Relaxed structures: S

In pure S, a fraction x of the S atoms was replaced by Te. Every composition used one cell of 3 atoms, and the atoms and the lattice relaxed.

TeS2 (C2), relaxed in PBE+D3(BJ) (VASP) (doubtful):
{"group": "C2", "cell": {"a": 7.48, "b": 3.969, "c": 4.982, "beta": 90.89}, "sites": [["S", "4c", 0.1022, 0.8637, 0.6463], ["Te", "2a", 0, 0.2726, 0]]}
